Relaxed structures: La3Sc2Ge3

One point defect at a time was put into La3Sc2Ge3: Ge-on-Sc antisite; N interstitial. The perfect cell has 32 atoms. Its lattice was held, and the atoms relaxed.

La3Sc2Ge3 (P63/mcm), relaxed in r2SCAN+SOC:
{"group": "P6_3/mcm", "cell": {"a": 8.725, "c": 6.347}, "sites": [["Ge", "6g", 0, 0.3945, 0.75], ["La", "6g", 0, 0.257, 0.25], ["Sc", "4d", "1/3", "2/3", 0]]}

A neutral Ge-on-Sc antisite in La3Sc2Ge3 (P63/mcm), 32-atom cell, relaxed in r2SCAN:
{"group": "P312", "cell": {"a": 8.725, "c": 12.695}, "sites": [["Ge", "1c", "1/3", "2/3", 0], ["Ge", "6l", 0.0085, 0.4044, 0.3781], ["Ge", "6l", 0.3985, 0.0556, 0.8603], ["La", "6l", 0.0357, 0.313, 0.1068], ["La", "6l", 0.2532, 0.0038, 0.6299], ["Sc", "1d", "1/3", "2/3", 0.5], ["Sc", "1e", "2/3", "1/3", 0], ["Sc", "1f", "2/3", "1/3", 0.5], ["Sc", "2h", "1/3", "2/3", 0.2527], ["Sc", "2i", "2/3", "1/3", 0.2537]]}

A neutral Ge-on-Sc antisite in La3Sc2Ge3 (P63/mcm), 32-atom cell, relaxed in PBEsol:
{"group": "P312", "cell": {"a": 8.641, "c": 12.279}, "sites": [["Ge", "1c", "1/3", "2/3", 0], ["Ge", "6l", 0.0025, 0.4037, 0.3761], ["Ge", "6l", 0.4044, 0.0472, 0.8617], ["La", "6l", 0.0006, 0.2496, 0.6296], ["La", "6l", 0.0286, 0.2946, 0.1095], ["Sc", "1d", "1/3", "2/3", 0.5], ["Sc", "1e", "2/3", "1/3", 0], ["Sc", "1f", "2/3", "1/3", 0.5], ["Sc", "2h", "1/3", "2/3", 0.2422], ["Sc", "2i", "2/3", "1/3", 0.2557]]}

A neutral Ge-on-Sc antisite in La3Sc2Ge3 (P63/mcm), 32-atom cell, relaxed in r2SCAN+SOC:
{"group": "P312", "cell": {"a": 8.725, "c": 12.693}, "sites": [["Ge", "1c", "1/3", "2/3", 0], ["Ge", "6l", 0.0086, 0.4042, 0.378], ["Ge", "6l", 0.3984, 0.0556, 0.8604], ["La", "6l", 0.0357, 0.3132, 0.107], ["La", "6l", 0.2534, 0.0039, 0.6299], ["Sc", "1d", "1/3", "2/3", 0.5], ["Sc", "1e", "2/3", "1/3", 0], ["Sc", "1f", "2/3", "1/3", 0.5], ["Sc", "2h", "1/3", "2/3", 0.2529], ["Sc", "2i", "2/3", "1/3", 0.2537]]}

A neutral N interstitial in La3Sc2Ge3 (P63/mcm), 32-atom cell, relaxed in r2SCAN:
{"group": "P-31m", "cell": {"a": 8.725, "c": 12.695}, "sites": [["Ge", "6k", 0, 0.3952, 0.6259], ["Ge", "6k", 0, 0.4038, 0.1257], ["La", "6k", 0, 0.2405, 0.881], ["La", "6k", 0, 0.2554, 0.3748], ["N", "1a", 0, 0, 0], ["Sc", "2c", "1/3", "2/3", 0], ["Sc", "2d", "1/3", "2/3", 0.5], ["Sc", "4h", "1/3", "2/3", 0.2482]]}

A neutral N interstitial in La3Sc2Ge3 (P63/mcm), 32-atom cell, relaxed in PBEsol:
{"group": "P-31m", "cell": {"a": 8.641, "c": 12.279}, "sites": [["Ge", "6k", 0, 0.3969, 0.6269], ["Ge", "6k", 0, 0.4055, 0.1258], ["La", "6k", 0, 0.2409, 0.8799], ["La", "6k", 0, 0.2555, 0.3753], ["N", "1a", 0, 0, 0], ["Sc", "2c", "1/3", "2/3", 0], ["Sc", "2d", "1/3", "2/3", 0.5], ["Sc", "4h", "1/3", "2/3", 0.2485]]}

A neutral N interstitial in La3Sc2Ge3 (P63/mcm), 32-atom cell, relaxed in r2SCAN+SOC:
{"group": "P-31m", "cell": {"a": 8.725, "c": 12.693}, "sites": [["Ge", "6k", 0, 0.3952, 0.626], ["Ge", "6k", 0, 0.4037, 0.1259], ["La", "6k", 0, 0.2409, 0.8811], ["La", "6k", 0, 0.2556, 0.3748], ["N", "1a", 0, 0, 0], ["Sc", "2c", "1/3", "2/3", 0], ["Sc", "2d", "1/3", "2/3", 0.5], ["Sc", "4h", "1/3", "2/3", 0.2482]]}
